Relaxed structures from a DFT study of interstitial Ru in LiTaO3 (R3c)

They can include metastable forms and reference structures, such as a clean host or a free molecule. Learned potentials proposed many of the starting structures, and made any amorphous part.

A periodic cell (Li16O48RuTa16), relaxed in r2SCAN:
81
Lattice="5.1374 -8.8982 0 -5.1374 -8.8982 0 -5.1374 -2.9661 -9.201" pbc="T T T"
Li -0.096 -11.811 -9.199
Li -2.568 -16.346 -9.139
Ta -2.797 -10.394 -8.683
Ta -5.102 -14.832 -8.498
Ta -7.755 -10.39 -8.479
Ta -5.129 -5.951 -8.467
O -4.688 -10.57 -8.051
O -1.63 -11.842 -7.599
O -1.839 -8.902 -7.55
O -4.299 -19.467 -7.545
O -4.122 -16.14 -7.499
O -6.751 -15.081 -7.531
O -1.631 -15.067 -7.514
O -4.444 -13.311 -7.527
O -6.817 -11.716 -7.519
O -7.122 -8.849 -7.524
O -4.123 -7.305 -7.513
O -4.495 -4.434 -7.509
Li -5.086 -17.76 -6.987
Li -5.228 -8.884 -7.021
Li -2.568 -13.459 -6.882
Li -7.689 -13.334 -6.886
Ta -5.036 -11.718 -6.409
Ru -2.502 -10.497 -6.31
Ta -2.552 -16.312 -6.151
Ta -0.088 -11.866 -6.234
Ta -2.513 -7.438 -6.227
O -6.122 -13.081 -5.29
O -5.721 -10.273 -5.326
O -3.175 -5.93 -5.265
O -3.525 -3.184 -5.255
O -3.518 -17.613 -5.161
O -3.22 -14.759 -5.243
O -1.012 -13.202 -5.22
O -3.42 -12.023 -5.237
O -3.455 -8.884 -5.223
O -6.014 -7.606 -5.23
O -0.902 -7.641 -5.202
O -0.502 -10.344 -5.06
Li -5.159 -14.729 -4.673
Li -7.682 -10.396 -4.668
Li -5.095 -5.904 -4.568
Li -2.538 -10.34 -4.017
Ta -2.529 -4.397 -4.031
Ta -2.573 -13.344 -3.874
Ta -5.131 -8.917 -3.903
Ta 0.031 -8.884 -3.836
O -1.571 -14.664 -2.959
O 0.956 -13.595 -2.977
O -4.243 -13.511 -2.97
O -4.472 -7.386 -2.959
O -1.53 -5.753 -3.035
O -1.903 -2.912 -2.958
O -1.607 -18.042 -2.948
O -1.942 -11.81 -2.881
O -4.111 -10.22 -2.892
O 1.016 -10.228 -2.877
O 0.698 -7.358 -2.874
O -1.621 -9.11 -2.842
Li 0.012 -11.904 -2.378
Li -2.511 -16.315 -2.344
Li -5.128 -11.848 -2.297
Li -2.553 -7.37 -2.315
Ta -0.089 -5.9 -1.658
Ta 0.001 -14.818 -1.621
Ta 2.596 -10.459 -1.617
Ta -2.585 -10.38 -1.473
O -1.183 -7.2 -0.775
O -1.088 -16.127 -0.707
O -0.629 -13.268 -0.661
O 1.897 -8.9 -0.706
O 1.592 -6.034 -0.663
O -3.55 -11.744 -0.579
O 1.594 -11.744 -0.616
O -0.931 -10.554 -0.559
O -3.299 -8.871 -0.582
O -3.557 -6.125 -0.598
O -0.67 -4.384 -0.638
O -0.903 -1.706 -0.619
Li -0.078 -8.818 -0.253
Li -2.531 -13.35 -0.018

A periodic cell (Li38O114RuTa38, charge +2), relaxed in r2SCAN:
191
Lattice="7.706 10.3812 4.6005 12.8434 -1.483 -4.6005 -5.1374 11.8642 -4.6005" pbc="T T T"
Li 7.711 10.379 -9.161
O 8.353 8.948 -7.523
O 6.145 10.542 -7.525
O 8.633 11.668 -7.518
Li 5.154 8.897 -6.877
Li 10.271 8.895 -6.865
Li 7.698 13.348 -6.86
Ta 10.287 5.919 -6.177
Ta 2.573 10.411 -6.169
Ta 7.726 10.404 -6.196
Ta 10.259 14.815 -6.157
O 12.207 3.011 -5.226
O 9.288 4.604 -5.213
O 6.806 5.72 -5.216
O 11.951 5.722 -5.226
O 4.511 7.461 -5.231
O 9.647 7.455 -5.217
O 1.56 9.074 -5.23
O 6.717 9.055 -5.231
O 11.834 9.068 -5.228
O -0.923 10.186 -5.232
O 4.228 10.189 -5.228
O 9.356 10.169 -5.217
O 1.922 11.932 -5.217
O 7.065 11.911 -5.219
O 12.194 11.917 -5.226
O 4.135 13.513 -5.216
O 9.273 13.505 -5.213
O 6.791 14.615 -5.221
O 11.926 14.634 -5.239
O 9.646 16.358 -5.177
O 11.835 17.969 -5.179
Li 2.57 7.416 -4.856
Li 10.272 2.95 -4.568
Li 7.727 7.404 -4.574
Li 12.78 7.436 -4.602
Li 0 11.884 -4.574
Li 5.136 11.875 -4.564
Li 10.274 11.859 -4.561
Li 7.712 16.31 -4.572
Li 12.842 16.315 -4.574
Ta 10.273 -0.001 -3.88
Ta 7.72 4.441 -3.875
Ta 12.838 4.405 -3.912
Ta -0.046 8.943 -3.929
Ta 5.202 8.914 -3.929
Ta 10.282 8.886 -3.888
Ta 7.693 13.343 -3.863
Ta 12.845 13.348 -3.88
Ta -2.563 13.358 -3.888
Ta 2.567 13.363 -3.875
Ta 15.421 17.785 -3.863
Ta 10.275 17.795 -3.777
O 3.271 5.964 -2.986
O 0.964 7.533 -2.986
O 3.475 8.747 -2.988
O 8.626 -0.203 -2.925
O 5.782 1.54 -2.911
O 10.919 1.532 -2.93
O 3.572 3.124 -2.922
O 8.724 3.124 -2.92
O 13.848 3.128 -2.913
O 6.068 4.24 -2.919
O 11.226 4.248 -2.923
O 8.355 5.981 -2.921
O 13.595 5.989 -2.936
O 6.138 7.582 -2.921
O 11.304 7.563 -2.935
O -1.647 8.692 -2.923
O 8.631 8.69 -2.926
O 13.767 8.689 -2.914
O 0.641 10.423 -2.923
O 5.783 10.43 -2.925
O 10.927 10.419 -2.918
O 16.046 10.401 -2.925
O -1.566 12.027 -2.925
O 3.57 12.034 -2.919
O 8.71 12.021 -2.92
O 13.848 12.024 -2.928
O 0.918 13.144 -2.92
O 6.051 13.136 -2.91
O 11.196 13.135 -2.926
O 16.325 13.128 -2.922
O -1.926 14.906 -2.936
O 3.208 14.892 -2.922
O 8.341 14.88 -2.918
O 13.493 14.878 -2.926
O 0.984 16.497 -2.922
O 6.139 16.47 -2.924
O 11.271 16.458 -2.878
O 16.423 16.469 -2.908
O 3.49 17.589 -2.929
O 8.619 17.604 -2.878
O 13.769 17.58 -2.918
O 10.937 19.328 -2.88
Li 7.71 1.492 -2.265
Li -0.033 5.899 -2.308
Li 5.183 5.918 -2.303
Li 10.287 5.929 -2.269
Li 2.559 10.428 -2.309
Li 7.707 10.383 -2.264
Li 12.85 10.385 -2.26
Li -0.004 14.84 -2.269
Li 5.127 14.827 -2.265
Li 10.267 14.813 -2.277
Li 15.419 14.82 -2.265
Li 7.698 19.293 -2.276
Ta 2.571 7.413 -1.913
Li 15.404 5.928 -1.729
Ta -0.002 2.939 -1.594
Ta 5.142 2.981 -1.577
Ta 10.28 2.961 -1.572
Ta 7.73 7.422 -1.593
Ta 12.841 7.434 -1.558
Ta 18 7.406 -1.556
Ta 10.287 11.833 -1.596
Ta -0.019 11.878 -1.594
Ta 5.123 11.859 -1.577
Ta 15.408 11.861 -1.573
Ta 2.572 16.318 -1.572
Ta 7.679 16.299 -1.568
Ta 12.87 16.294 -1.568
Ta 5.108 20.765 -1.595
O 1.621 6.034 -0.66
O 4.245 7.286 -0.663
O 1.847 8.929 -0.662
O 1.93 0.051 -0.618
O 4.136 1.66 -0.615
O 1.644 2.747 -0.629
O 6.783 2.775 -0.614
O 4.483 4.524 -0.627
O 9.641 4.501 -0.63
O 6.705 6.097 -0.624
O 11.85 6.084 -0.639
O 9.362 7.211 -0.625
O 14.483 7.195 -0.578
O 7.077 8.948 -0.629
O 12.201 8.947 -0.615
O 17.327 8.941 -0.639
O 4.119 10.518 -0.626
O 9.269 10.542 -0.616
O 14.401 10.541 -0.62
O 19.547 10.533 -0.624
O 6.771 11.648 -0.616
O 17.06 11.646 -0.631
O 1.644 11.655 -0.625
O 11.922 11.657 -0.618
O 4.483 13.385 -0.615
O 9.624 13.386 -0.632
O 14.777 13.392 -0.617
O 1.56 14.996 -0.629
O 6.691 14.976 -0.614
O 11.85 14.973 -0.626
O 4.213 16.102 -0.617
O 9.345 16.092 -0.63
O 7.045 17.846 -0.628
O 1.932 17.853 -0.622
O 4.137 19.441 -0.616
O 1.649 20.555 -0.614
Li 2.585 4.382 -0.002
Li 7.721 4.452 0.032
Li 5.191 8.942 0.006
Li 10.275 8.9 0.04
Li 15.411 8.894 0.029
Li 7.69 13.333 0.026
Li 12.857 13.341 0.036
Li 2.56 13.355 0.032
Li 5.13 17.787 0.036
Ru 2.573 7.417 0.568
Ta 5.176 5.949 0.689
Ta 10.276 5.93 0.721
Ta 2.534 10.406 0.687
Ta 7.693 10.379 0.713
Ta 12.848 10.393 0.737
Ta 5.125 14.82 0.725
Ta 10.258 14.765 0.671
O 3.43 5.81 1.665
O 5.782 7.463 1.685
O 10.917 7.466 1.674
O 3.533 8.965 1.663
O 8.698 9.057 1.685
O 13.854 9.067 1.683
O 6.037 10.158 1.666
O 11.194 10.175 1.679
O 8.349 11.91 1.673
O 6.14 13.503 1.682
O 8.636 14.623 1.678
O 5.775 16.354 1.681
Li 7.709 7.406 2.341
Li 5.13 11.853 2.331
Li 10.278 11.86 2.336

A periodic cell (Li38O114RuTa38, charge +4, atomic moments summing to 1.9 μB), relaxed in r2SCAN:
191
Lattice="7.706 10.3812 4.6005 12.8434 -1.483 -4.6005 -5.1374 11.8642 -4.6005" pbc="T T T"
Li 7.715 10.378 -9.163
O 8.355 8.949 -7.538
O 6.156 10.547 -7.536
O 8.646 11.677 -7.523
Li 5.157 8.899 -6.926
Li 10.256 8.883 -6.891
Li 7.683 13.35 -6.862
Ta 10.292 5.91 -6.191
Ta 2.574 10.418 -6.178
Ta 7.746 10.417 -6.215
Ta 10.245 14.807 -6.167
O 11.923 14.633 -5.262
O 12.213 3.009 -5.24
O 9.294 4.596 -5.218
O 6.813 5.72 -5.223
O 11.963 5.707 -5.238
O 9.654 7.446 -5.225
O 4.52 7.464 -5.238
O 1.557 9.078 -5.237
O 6.734 9.057 -5.236
O 11.844 9.057 -5.24
O -0.931 10.198 -5.237
O 4.227 10.189 -5.233
O 9.37 10.16 -5.232
O 1.92 11.935 -5.223
O 7.076 11.911 -5.229
O 12.199 11.912 -5.239
O 4.134 13.498 -5.216
O 9.285 13.511 -5.223
O 6.797 14.603 -5.243
O 9.653 16.359 -5.199
O 11.837 17.974 -5.198
Li 2.572 7.415 -5.114
Li 10.226 2.91 -4.606
Li 7.748 7.391 -4.622
Li 12.777 7.426 -4.612
Li 0.005 11.909 -4.623
Li 5.135 11.867 -4.577
Li 10.272 11.861 -4.563
Li 7.707 16.302 -4.584
Li 12.857 16.317 -4.582
Ta 5.236 8.921 -3.967
Ta -0.064 8.969 -3.967
Ta 10.275 -0.004 -3.891
Ta 12.744 4.346 -3.93
Ta 7.735 4.448 -3.878
Ta 10.304 8.877 -3.914
Ta 7.687 13.344 -3.867
Ta -2.56 13.379 -3.914
Ta 2.56 13.367 -3.878
Ta 12.845 13.352 -3.892
Ta 15.43 17.777 -3.866
Ta 10.278 17.795 -3.795
O 10.918 1.542 -2.952
O 13.682 5.945 -3.007
O 3.293 5.955 -2.991
O 0.947 7.523 -2.99
O 11.336 7.545 -2.968
O 3.478 8.77 -2.989
O 13.865 12.023 -2.953
O -1.922 14.94 -2.969
O 3.485 17.577 -2.953
O 8.629 -0.21 -2.936
O 5.788 1.541 -2.913
O 3.582 3.13 -2.931
O 8.728 3.121 -2.925
O 13.845 3.14 -2.93
O 6.079 4.238 -2.925
O 11.199 4.277 -2.901
O 8.358 5.987 -2.925
O 6.125 7.584 -2.92
O -1.643 8.684 -2.931
O 8.64 8.693 -2.94
O 13.782 8.69 -2.929
O 0.648 10.409 -2.92
O 5.779 10.432 -2.932
O 10.933 10.404 -2.923
O 16.09 10.414 -2.905
O -1.568 12.032 -2.94
O 3.57 12.039 -2.925
O 8.717 12.021 -2.938
O 0.917 13.14 -2.923
O 6.052 13.137 -2.913
O 11.2 13.126 -2.935
O 16.326 13.129 -2.926
O 3.214 14.893 -2.927
O 8.341 14.88 -2.934
O 13.489 14.881 -2.937
O 0.981 16.454 -2.905
O 6.148 16.473 -2.937
O 11.269 16.468 -2.878
O 16.427 16.464 -2.913
O 8.632 17.603 -2.878
O 13.773 17.577 -2.934
O 10.933 19.319 -2.878
Li -0.067 5.888 -2.367
Li 5.213 5.892 -2.371
Li 2.57 10.464 -2.369
Li 7.713 1.489 -2.279
Li 7.707 10.408 -2.292
Li 12.863 10.403 -2.263
Li 5.134 14.829 -2.282
Li 10.271 14.814 -2.325
Li 15.42 14.824 -2.279
Li 7.699 19.293 -2.324
Li 10.287 5.94 -2.246
Li -0.008 14.833 -2.247
Ta 2.573 7.415 -2.045
Li 15.42 5.935 -1.731
Ta 0.018 2.907 -1.633
Ta 10.267 2.938 -1.566
Ta 5.154 2.988 -1.59
Ta 18.022 7.398 -1.566
Ta 7.754 7.456 -1.633
Ta 12.844 7.455 -1.566
Ta 10.292 11.815 -1.615
Ta -0.054 11.882 -1.633
Ta 5.116 11.863 -1.59
Ta 15.397 11.887 -1.565
Ta 2.603 16.316 -1.565
Ta 7.677 16.295 -1.577
Ta 12.878 16.293 -1.577
Ta 5.092 20.774 -1.615
O 11.855 6.09 -0.662
O 17.334 8.938 -0.662
O 1.934 0.065 -0.631
O 4.141 1.669 -0.625
O 1.652 2.76 -0.639
O 6.79 2.779 -0.618
O 4.494 4.536 -0.636
O 9.65 4.493 -0.635
O 1.659 6.104 -0.607
O 6.704 6.105 -0.641
O 9.359 7.209 -0.639
O 14.484 7.193 -0.598
O 4.164 7.278 -0.607
O 1.894 8.861 -0.607
O 7.065 8.946 -0.639
O 12.201 8.934 -0.622
O 4.105 10.518 -0.636
O 9.258 10.537 -0.631
O 14.392 10.544 -0.642
O 19.551 10.538 -0.637
O 1.642 11.647 -0.641
O 6.765 11.647 -0.624
O 11.921 11.648 -0.629
O 17.053 11.644 -0.635
O 4.478 13.385 -0.618
O 9.62 13.371 -0.636
O 14.767 13.403 -0.617
O 1.564 15.006 -0.635
O 6.691 14.97 -0.623
O 11.853 14.977 -0.632
O 4.231 16.106 -0.617
O 9.346 16.085 -0.638
O 7.05 17.842 -0.633
O 1.943 17.86 -0.642
O 4.134 19.448 -0.628
O 1.643 20.562 -0.622
Li 2.598 4.382 -0.013
Li 7.788 4.426 0.011
Li 10.278 8.902 0.038
Li 15.408 8.904 0.019
Li 5.186 8.952 -0.012
Li 7.67 13.324 -0.023
Li 2.552 13.423 0.01
Li 12.853 13.351 0.024
Li 5.141 17.789 0.023
Ru 2.572 7.414 0.555
Ta 10.251 14.736 0.634
Ta 5.283 5.894 0.67
Ta 10.283 5.93 0.708
Ta 7.679 10.368 0.686
Ta 12.856 10.402 0.734
Ta 2.535 10.521 0.67
Ta 5.129 14.808 0.721
O 3.429 5.908 1.594
O 3.449 8.909 1.594
O 6.009 10.141 1.632
O 5.778 7.45 1.671
O 10.91 7.47 1.664
O 8.688 9.061 1.678
O 13.858 9.069 1.668
O 11.195 10.173 1.663
O 8.35 11.902 1.661
O 6.149 13.5 1.677
O 8.648 14.635 1.683
O 5.774 16.348 1.676
Li 7.721 7.389 2.338
Li 10.304 11.852 2.309
Li 5.144 11.852 2.355

A periodic cell (Li38O114RuTa38), relaxed in r2SCAN:
191
Lattice="7.706 10.3812 4.6005 12.8434 -1.483 -4.6005 -5.1374 11.8642 -4.6005" pbc="T T T"
Li 7.709 10.386 -9.197
O 8.337 8.981 -7.524
O 6.104 10.546 -7.511
O 8.611 11.654 -7.541
Li 5.121 8.889 -6.876
Li 10.253 8.905 -6.882
Li 7.675 13.343 -6.881
Ta 10.254 5.93 -6.191
Ta 2.484 10.365 -6.202
Ta 7.675 10.373 -6.173
Ta 10.253 14.825 -6.193
O 9.244 13.51 -5.25
O 12.173 3.008 -5.225
O 9.249 4.603 -5.225
O 6.771 5.718 -5.216
O 11.904 5.725 -5.227
O 4.476 7.467 -5.225
O 9.6 7.462 -5.23
O 1.562 9.028 -5.187
O 11.823 9.037 -5.183
O 6.686 9.064 -5.21
O 4.178 10.149 -5.23
O -0.868 10.184 -5.21
O 9.327 10.172 -5.218
O 7.028 11.928 -5.246
O 12.141 11.913 -5.177
O 4.137 13.545 -5.18
O 11.908 14.625 -5.238
O 6.777 14.654 -5.24
O 9.618 16.358 -5.24
O 11.82 17.955 -5.226
O 2.045 11.911 -5.076
Li 10.242 2.946 -4.57
Li 2.562 7.398 -4.56
Li 7.668 7.414 -4.568
Li 12.826 7.397 -4.57
Li 5.09 11.851 -4.574
Li 10.219 11.873 -4.581
Li 7.698 16.326 -4.552
Li 12.859 16.338 -4.569
Li -0.011 11.905 -3.997
Ta 10.231 -0.009 -3.869
Ta 12.808 4.423 -3.9
Ta 7.693 4.45 -3.9
Ta 5.087 8.93 -3.893
Ta 10.229 8.881 -3.87
Ta -2.603 13.334 -3.884
Ta 7.647 13.377 -3.91
Ta 12.809 13.374 -3.867
Ta 10.266 17.795 -3.883
Ta 15.493 17.832 -3.946
Ta -0.001 8.883 -3.849
Ta 2.56 13.376 -3.83
O 8.683 12.042 -2.993
O -1.928 14.874 -2.96
O 8.563 -0.21 -2.918
O 5.792 1.455 -2.906
O 10.876 1.528 -2.917
O 3.565 3.098 -2.93
O 8.693 3.128 -2.922
O 13.823 3.116 -2.937
O 6.041 4.208 -2.916
O 11.17 4.248 -2.932
O 3.199 5.972 -2.917
O 8.313 5.973 -2.926
O 13.477 5.965 -2.939
O 11.235 7.548 -2.931
O 0.989 7.557 -2.906
O 6.104 7.579 -2.934
O -1.66 8.7 -2.919
O 3.459 8.689 -2.913
O 8.587 8.682 -2.917
O 13.736 8.67 -2.934
O 0.612 10.433 -2.866
O 5.746 10.446 -2.921
O 10.88 10.417 -2.92
O 16.024 10.413 -2.891
O -1.584 12.04 -2.876
O 3.547 12.049 -2.871
O 13.815 12.034 -2.931
O 16.302 13.132 -2.907
O 6.033 13.152 -2.918
O 11.148 13.17 -2.935
O 3.234 14.921 -2.899
O 8.323 14.879 -2.925
O 13.48 14.88 -2.918
O 0.992 16.467 -2.921
O 6.114 16.495 -2.915
O 11.272 16.471 -2.936
O 16.427 16.479 -2.942
O 3.474 17.606 -2.917
O 8.618 17.559 -2.929
O 13.794 17.58 -2.927
O 10.903 19.314 -2.916
O 0.912 13.15 -2.845
Li 7.727 1.501 -2.331
Li -0.011 5.914 -2.269
Li 5.115 5.926 -2.278
Li 10.231 5.925 -2.263
Li 15.405 5.909 -2.266
Li 2.554 10.381 -2.292
Li 7.666 10.397 -2.283
Li 12.818 10.372 -2.336
Li -0.017 14.849 -2.268
Li 15.399 14.834 -2.279
Li 10.255 14.856 -2.265
Li 7.679 19.159 -2.27
Li 5.129 14.848 -2.243
Ru 5.163 -0.14 -1.665
Ta -0.018 2.955 -1.587
Ta 5.145 2.97 -1.598
Ta 10.244 2.978 -1.577
Ta 2.554 7.408 -1.567
Ta 7.637 7.41 -1.59
Ta 12.834 7.353 -1.619
Ta 17.963 7.425 -1.572
Ta 15.346 11.835 -1.558
Ta 5.105 11.878 -1.558
Ta 10.176 11.888 -1.634
Ta 2.559 16.319 -1.566
Ta 7.68 16.3 -1.571
Ta 12.853 16.359 -1.612
Ta -0.024 11.868 -1.462
O 9.101 10.564 -0.773
O 1.955 0.1 -0.692
O 12.111 8.896 -0.693
O 11.855 11.723 -0.671
O 4.207 1.502 -0.625
O 1.65 2.756 -0.64
O 6.768 2.754 -0.605
O 4.47 4.45 -0.616
O 9.606 4.513 -0.626
O 1.545 6.082 -0.625
O 6.662 6.063 -0.636
O 11.816 6.072 -0.632
O 4.203 7.19 -0.621
O 9.303 7.204 -0.635
O 14.46 7.202 -0.626
O 1.907 8.941 -0.616
O 6.991 8.928 -0.62
O 17.295 8.945 -0.614
O 4.102 10.542 -0.608
O 14.302 10.537 -0.638
O 19.515 10.552 -0.607
O 17.004 11.643 -0.604
O 1.628 11.683 -0.562
O 6.729 11.68 -0.601
O 4.461 13.414 -0.604
O 9.58 13.4 -0.625
O 14.73 13.387 -0.611
O 1.538 15.007 -0.613
O 6.673 14.988 -0.617
O 11.821 15.015 -0.631
O 4.198 16.131 -0.595
O 9.329 16.102 -0.614
O 1.929 17.878 -0.643
O 7.055 17.851 -0.618
O 4.153 19.55 -0.623
O 1.612 20.584 -0.61
Li 10.146 8.937 -0.212
Li 2.548 4.441 0.029
Li 7.691 4.456 0.05
Li 5.095 8.891 0.042
Li 15.331 8.922 0.033
Li 12.811 13.367 -0.022
Li 5.126 17.86 -0.01
Li 7.667 13.346 0.051
Li 2.548 13.372 0.068
Ta 12.576 10.338 0.571
Ta 5.126 5.929 0.733
Ta 10.244 5.948 0.717
Ta 2.56 10.363 0.738
Ta 7.663 10.354 0.718
Ta 5.097 14.838 0.742
Ta 10.278 14.828 0.707
O 10.685 10.228 1.181
O 13.768 8.903 1.634
O 3.466 5.715 1.659
O 5.758 7.451 1.689
O 10.932 7.473 1.669
O 3.543 9.032 1.683
O 8.586 9.024 1.699
O 5.997 10.182 1.663
O 8.283 11.909 1.669
O 6.114 13.522 1.697
O 8.628 14.609 1.683
O 5.776 16.36 1.694
Li 10.161 11.897 2.216
Li 5.105 11.877 2.342
Li 7.709 7.418 2.36
Ta 10.364 9.047 2.827

A periodic cell (Li38O114RuTa38, charge +1, atomic moments summing to 1 μB), relaxed in r2SCAN:
191
Lattice="7.706 10.3812 4.6005 12.8434 -1.483 -4.6005 -5.1374 11.8642 -4.6005" pbc="T T T"
Li 7.704 10.387 -9.152
O 8.307 8.899 -7.531
O 6.128 10.536 -7.513
O 8.617 11.64 -7.525
Li 5.139 8.892 -6.863
Li 10.245 8.881 -6.885
Li 7.714 13.327 -6.858
Ta 7.707 10.338 -6.196
Ta 2.575 10.368 -6.177
Ta 10.286 14.819 -6.172
Ta 10.291 5.927 -6.15
O 12.205 3.021 -5.219
O 9.268 4.618 -5.168
O 6.777 5.707 -5.178
O 11.927 5.724 -5.207
O 4.494 7.466 -5.215
O 9.619 7.458 -5.227
O 6.692 9.047 -5.213
O 11.84 9.048 -5.22
O 1.565 9.059 -5.208
O -0.932 10.167 -5.213
O 4.215 10.174 -5.209
O 9.358 10.156 -5.234
O 1.923 11.912 -5.219
O 7.081 11.892 -5.218
O 12.206 11.909 -5.22
O 4.145 13.499 -5.209
O 9.289 13.502 -5.211
O 6.806 14.616 -5.215
O 11.948 14.624 -5.221
O 9.646 16.355 -5.215
O 11.826 17.982 -5.224
Li 10.283 2.964 -4.585
Li 2.567 7.415 -4.563
Li 7.705 7.408 -4.576
Li 12.844 7.411 -4.557
Li 10.274 11.849 -4.567
Li -0.008 11.856 -4.566
Li 5.152 11.857 -4.563
Li 7.727 16.299 -4.567
Li 12.782 16.359 -4.624
Ru 15.413 14.883 -4.004
Ta 15.354 17.757 -3.967
Ta 10.271 -0.004 -3.867
Ta 12.852 4.438 -3.861
Ta -0.012 8.896 -3.886
Ta 5.14 8.909 -3.86
Ta 10.272 8.899 -3.878
Ta -2.584 13.34 -3.875
Ta 2.559 13.323 -3.897
Ta 7.71 13.324 -3.881
Ta 12.855 13.31 -3.91
Ta 10.276 17.79 -3.876
Ta 7.703 4.446 -3.769
O 3.227 14.893 -2.967
O 0.944 16.443 -2.979
O 3.49 17.652 -2.99
O 8.623 -0.21 -2.908
O 5.769 1.532 -2.914
O 10.924 1.528 -2.912
O 3.572 3.121 -2.926
O 8.694 3.11 -2.864
O 13.852 3.118 -2.907
O 11.199 4.231 -2.916
O 6.046 4.266 -2.872
O 3.21 5.985 -2.932
O 8.368 5.982 -2.879
O 13.492 5.979 -2.919
O 0.99 7.568 -2.918
O 6.144 7.582 -2.91
O 11.277 7.573 -2.922
O -1.66 8.678 -2.923
O 3.483 8.693 -2.922
O 8.623 8.696 -2.922
O 13.755 8.698 -2.921
O 0.643 10.426 -2.922
O 5.779 10.438 -2.906
O 10.921 10.428 -2.926
O 16.043 10.424 -2.907
O -1.57 12.019 -2.917
O 3.57 12.033 -2.912
O 8.724 12.019 -2.918
O 13.857 12.032 -2.901
O 0.921 13.14 -2.918
O 6.062 13.14 -2.916
O 11.229 13.141 -2.921
O -1.93 14.873 -2.917
O 8.35 14.87 -2.923
O 13.571 14.902 -2.929
O 16.395 16.411 -2.909
O 6.139 16.478 -2.921
O 11.289 16.464 -2.925
O 8.625 17.586 -2.925
O 13.748 17.572 -2.937
O 10.918 19.322 -2.91
O 16.365 13.093 -2.842
Li 7.692 1.466 -2.256
Li -0.001 5.92 -2.257
Li 5.122 5.947 -2.271
Li 10.291 5.929 -2.272
Li 15.407 5.933 -2.256
Li 2.57 10.382 -2.261
Li 7.707 10.39 -2.261
Li 12.839 10.384 -2.253
Li -0.021 14.805 -2.312
Li 5.139 14.837 -2.269
Li 10.283 14.822 -2.273
Li 7.709 19.275 -2.255
Ta 2.539 16.395 -1.848
Li 15.42 14.796 -1.718
Ta 10.3 2.947 -1.564
Ta -0.008 2.967 -1.577
Ta 5.108 2.957 -1.564
Ta 2.536 7.418 -1.597
Ta 7.71 7.442 -1.564
Ta 12.859 7.439 -1.593
Ta 17.971 7.441 -1.58
Ta -0.006 11.84 -1.589
Ta 5.138 11.883 -1.571
Ta 10.282 11.862 -1.574
Ta 7.721 16.303 -1.587
Ta 12.84 16.332 -1.559
Ta 5.123 20.755 -1.575
Ta 15.405 11.839 -1.538
O 1.757 18.028 -0.875
O 4.259 16.179 -0.662
O 1.919 0.036 -0.613
O 4.124 1.63 -0.612
O 1.643 2.752 -0.616
O 6.773 2.751 -0.627
O 4.468 4.502 -0.629
O 9.65 4.499 -0.63
O 1.567 6.09 -0.616
O 6.701 6.105 -0.621
O 11.855 6.084 -0.634
O 4.209 7.216 -0.645
O 9.367 7.226 -0.627
O 14.485 7.206 -0.613
O 1.921 8.945 -0.621
O 12.192 8.941 -0.613
O 7.059 8.965 -0.615
O 17.318 8.96 -0.62
O 14.402 10.513 -0.599
O 19.539 10.547 -0.617
O 4.13 10.557 -0.614
O 9.271 10.55 -0.613
O 1.64 11.649 -0.623
O 11.928 11.647 -0.618
O 6.782 11.672 -0.613
O 17.059 11.657 -0.595
O 4.479 13.421 -0.62
O 9.637 13.399 -0.629
O 14.78 13.384 -0.56
O 1.619 14.948 -0.642
O 6.709 14.991 -0.617
O 11.851 14.98 -0.637
O 9.364 16.107 -0.627
O 7.08 17.843 -0.627
O 4.134 19.411 -0.62
O 1.637 20.619 -0.615
Li 7.713 4.443 -0.186
Li 2.557 4.438 0.039
Li 5.13 8.915 0.03
Li 10.272 8.911 0.039
Li 2.579 13.29 0.017
Li 12.839 13.336 0.027
Li 7.713 13.353 0.04
Li 5.199 17.83 0.017
Li 15.407 8.888 0.054
Ta 10.341 5.947 0.677
Ta 5.088 5.98 0.678
Ta 2.57 10.383 0.72
Ta 7.701 10.396 0.73
Ta 12.835 10.374 0.74
Ta 10.275 14.829 0.719
Ta 5.147 14.855 0.707
O 5.747 7.5 1.634
O 3.481 5.732 1.68
O 10.928 7.466 1.676
O 3.558 9.062 1.681
O 8.699 9.063 1.688
O 13.84 9.054 1.697
O 6.049 10.196 1.679
O 11.184 10.168 1.69
O 8.353 11.921 1.682
O 6.149 13.53 1.673
O 8.637 14.625 1.68
O 5.783 16.366 1.693
Li 7.664 7.46 2.262
Li 5.133 11.887 2.337
Li 10.267 11.86 2.339
